Relaxed structures: La3VAlS7

One point defect at a time was put into La3VAlS7: S vacancy (site 1 of 3); La vacancy; Al-on-La antisite. The perfect cell has 24 atoms. Its lattice was held, and the atoms relaxed.

La3VAlS7 (P63), spin-polarized, not the ground state, relaxed in r2SCAN:
{"group": "P6_3", "cell": {"a": 10.118, "c": 6.245}, "sites": [["Al", "2b", "1/3", "2/3", 0.5882], ["La", "6c", 0.1474, 0.7712, 0.0115], ["S", "2b", "1/3", "2/3", 0.231], ["S", "6c", 0.0914, 0.864, 0.4388], ["S", "6c", 0.0995, 0.5226, 0.7316], ["V", "2a", 0, 0, 0.1916]]}

La3VAlS7 (P63), spin-polarized, not the ground state, relaxed in PBEsol:
{"group": "P6_3", "cell": {"a": 10.057, "c": 5.97}, "sites": [["Al", "2b", "1/3", "2/3", 0.5863], ["La", "6c", 0.1444, 0.7705, 0.0075], ["S", "2b", "1/3", "2/3", 0.2161], ["S", "6c", 0.0876, 0.8639, 0.4484], ["S", "6c", 0.0968, 0.5183, 0.7292], ["V", "2a", 0, 0, 0.1989]]}

A neutral S vacancy (site 1 of 3) in La3VAlS7 (P63), 24-atom cell, spin-polarized, not the ground state, relaxed in r2SCAN:
{"group": "P3", "cell": {"a": 10.118, "c": 6.245}, "sites": [["Al", "1b", "1/3", "2/3", 0.5318], ["Al", "1c", "2/3", "1/3", 0.0927], ["La", "3d", 0.1488, 0.7699, 0.0138], ["La", "3d", 0.3764, 0.1455, 0.5186], ["S", "1c", "2/3", "1/3", 0.7359], ["S", "3d", 0.0913, 0.8631, 0.4403], ["S", "3d", 0.1056, 0.5253, 0.7336], ["S", "3d", 0.2267, 0.0931, 0.9415], ["S", "3d", 0.5224, 0.4241, 0.2354], ["V", "1a", 0, 0, 0.1945], ["V", "1a", 0, 0, 0.6931]]}

A neutral S vacancy (site 1 of 3) in La3VAlS7 (P63), 24-atom cell, spin-polarized, not the ground state, relaxed in PBEsol:
{"group": "P3", "cell": {"a": 10.057, "c": 5.97}, "sites": [["Al", "1b", "1/3", "2/3", 0.5164], ["Al", "1c", "2/3", "1/3", 0.0908], ["La", "3d", 0.1471, 0.7694, 0.0107], ["La", "3d", 0.374, 0.1425, 0.515], ["S", "1c", "2/3", "1/3", 0.7207], ["S", "3d", 0.0873, 0.8629, 0.4501], ["S", "3d", 0.105, 0.5227, 0.7285], ["S", "3d", 0.223, 0.0893, 0.9515], ["S", "3d", 0.5179, 0.4225, 0.2326], ["V", "1a", 0, 0, 0.2024], ["V", "1a", 0, 0, 0.7016]]}

A neutral La vacancy in La3VAlS7 (P63), 24-atom cell, spin-polarized, not the ground state, relaxed in r2SCAN:
23
Lattice="0 0 6.2448 10.1184 0 0 -5.0592 8.7628 0" pbc="T T T"
La 0.472 3.444 0.096
La -2.205 6.758 0.1
Al 5.075 2.89 0.605
V 4.942 8.727 1.178
S 3.13 3.622 1.43
S 5.369 0.889 1.507
S 6.651 4.23 1.491
S 0.055 5.852 1.453
S 0.198 1.867 2.704
S -3.588 7.618 2.687
S 3.309 8.067 2.754
La 3.154 1.275 3.241
La 7.38 2.051 3.242
La 4.475 5.422 3.169
Al 0.053 5.865 3.663
S 1.933 4.892 4.448
V 4.999 8.722 4.369
S -0.364 7.9 4.507
S 5.058 2.975 4.618
S -1.6 4.569 4.595
S 1.745 0.76 5.833
S 4.898 6.892 5.81
S 8.623 1.131 5.855

A neutral La vacancy in La3VAlS7 (P63), 24-atom cell, spin-polarized, not the ground state, relaxed in PBEsol:
23
Lattice="0 0 5.9697 10.0573 0 0 -5.0287 8.7099 0" pbc="T T T"
La 0.449 3.392 0.077
La -2.247 6.694 0.074
Al 5.049 2.867 0.556
V 4.944 8.669 1.162
S 3.082 3.583 1.338
S 0.096 5.86 1.28
S 5.365 0.848 1.405
S 6.625 4.234 1.406
S 0.23 1.856 2.655
S -3.571 7.552 2.656
S 3.27 8.033 2.678
La 4.427 5.428 2.972
La 3.129 1.255 3.076
La 7.356 2.022 3.074
Al 0.07 5.836 3.483
V 4.977 8.697 4.207
S 5.024 2.981 4.312
S 1.951 4.871 4.266
S -0.383 7.872 4.311
S -1.597 4.509 4.352
S 4.829 6.84 5.632
S 1.743 0.741 5.661
S 8.561 1.136 5.663

A neutral Al-on-La antisite in La3VAlS7 (P63), 24-atom cell, spin-polarized, not the ground state, relaxed in r2SCAN:
24
Lattice="0 0 6.2448 10.1184 0 0 -5.0592 8.7628 0" pbc="T T T"
La 0.392 3.377 0.138
La -2.347 6.814 0.055
Al 5.105 2.982 0.513
Al 1.453 8.042 0.569
V 4.988 8.666 1.106
S 3.175 3.71 1.366
S 5.177 0.911 1.504
S 6.783 4.141 1.453
S 0.232 6.105 1.473
S 3.069 7.843 2.444
S 0.058 1.915 2.65
S -3.412 7.654 2.702
La 4.652 5.484 3.147
La 7.396 1.88 3.246
La 2.855 1.556 3.268
Al 0.3 5.808 3.748
V 4.973 8.693 4.249
S 2.034 4.576 4.422
S 5.093 2.923 4.547
S -1.499 4.648 4.552
S 0.177 7.834 4.817
S 4.971 6.694 5.731
S 1.698 0.832 5.798
S 8.235 0.825 5.846

A neutral Al-on-La antisite in La3VAlS7 (P63), 24-atom cell, spin-polarized, not the ground state, relaxed in PBEsol:
24
Lattice="0 0 5.9697 10.0573 0 0 -5.0287 8.7099 0" pbc="T T T"
La -2.359 6.765 0.027
La 0.36 3.305 0.111
Al 5.065 2.971 0.482
Al 1.446 7.971 0.498
V 4.987 8.626 1.109
S 3.11 3.667 1.296
S 0.249 6.046 1.306
S 5.158 0.899 1.441
S 6.754 4.159 1.367
S 3.105 7.84 2.411
S 0.096 1.87 2.601
S -3.422 7.589 2.649
La 4.594 5.474 2.972
La 2.861 1.488 3.131
La 7.389 1.888 3.078
Al 0.298 5.774 3.562
V 4.963 8.652 4.121
S 5.065 2.929 4.258
S -1.514 4.597 4.304
S 2.041 4.571 4.254
S 0.117 7.849 4.514
S 1.674 0.784 5.603
S 8.255 0.82 5.638
S 4.871 6.698 5.555
